Relaxed structures: Bi2Pd

In Bi2Pd, every Pd atom was replaced by Ir or Pt. Each began in the structure of Bi2Pd, and the atoms and the lattice relaxed within its symmetry.

Bi2Pd (Fm-3m), relaxed in LDA (GPAW):
{"group": "Fm-3m", "cell": {"a": 6.686}, "sites": [["Bi", "8c", 0.25, 0.25, 0.25], ["Pd", "4a", 0, 0, 0]]}

Bi2Pd (Fm-3m), relaxed in OFR2 (VASP):
{"group": "Fm-3m", "cell": {"a": 6.753}, "sites": [["Bi", "8c", 0.25, 0.25, 0.25], ["Pd", "4a", 0, 0, 0]]}

Bi2Pd (Fm-3m), relaxed in revTPSS (VASP):
{"group": "Fm-3m", "cell": {"a": 6.752}, "sites": [["Bi", "8c", 0.25, 0.25, 0.25], ["Pd", "4a", 0, 0, 0]]}

Bi2Pd (Fm-3m), relaxed in optB88-vdW (SIESTA):
{"group": "Fm-3m", "cell": {"a": 6.898}, "sites": [["Bi", "8c", 0.25, 0.25, 0.25], ["Pd", "4a", 0, 0, 0]]}

Bi2Ir (Fm-3m), relaxed in PBEsol (VASP):
{"group": "Fm-3m", "cell": {"a": 6.654}, "sites": [["Bi", "8c", 0.25, 0.25, 0.25], ["Ir", "4a", 0, 0, 0]]}

Bi2Ir (Fm-3m), relaxed in LDA (GPAW):
{"group": "Fm-3m", "cell": {"a": 6.594}, "sites": [["Bi", "8c", 0.25, 0.25, 0.25], ["Ir", "4a", 0, 0, 0]]}

Bi2Ir (Fm-3m), relaxed in OFR2 (VASP):
{"group": "Fm-3m", "cell": {"a": 6.655}, "sites": [["Bi", "8c", 0.25, 0.25, 0.25], ["Ir", "4a", 0, 0, 0]]}

Bi2Ir (Fm-3m), relaxed in revTPSS (VASP):
{"group": "Fm-3m", "cell": {"a": 6.65}, "sites": [["Bi", "8c", 0.25, 0.25, 0.25], ["Ir", "4a", 0, 0, 0]]}

Bi2Ir (Fm-3m), relaxed in optB88-vdW (SIESTA):
{"group": "Fm-3m", "cell": {"a": 6.795}, "sites": [["Bi", "8c", 0.25, 0.25, 0.25], ["Ir", "4a", 0, 0, 0]]}

Bi2Pt (Fm-3m), relaxed in r2SCAN (VASP):
{"group": "Fm-3m", "cell": {"a": 6.817}, "sites": [["Bi", "8c", 0.25, 0.25, 0.25], ["Pt", "4a", 0, 0, 0]]}

Bi2Pt (Fm-3m), relaxed in PBEsol (VASP):
{"group": "Fm-3m", "cell": {"a": 6.765}, "sites": [["Bi", "8c", 0.25, 0.25, 0.25], ["Pt", "4a", 0, 0, 0]]}

Bi2Pt (Fm-3m), relaxed in LDA (GPAW):
{"group": "Fm-3m", "cell": {"a": 6.707}, "sites": [["Bi", "8c", 0.25, 0.25, 0.25], ["Pt", "4a", 0, 0, 0]]}

Bi2Pt (Fm-3m), relaxed in optB88-vdW (SIESTA):
{"group": "Fm-3m", "cell": {"a": 6.915}, "sites": [["Bi", "8c", 0.25, 0.25, 0.25], ["Pt", "4a", 0, 0, 0]]}
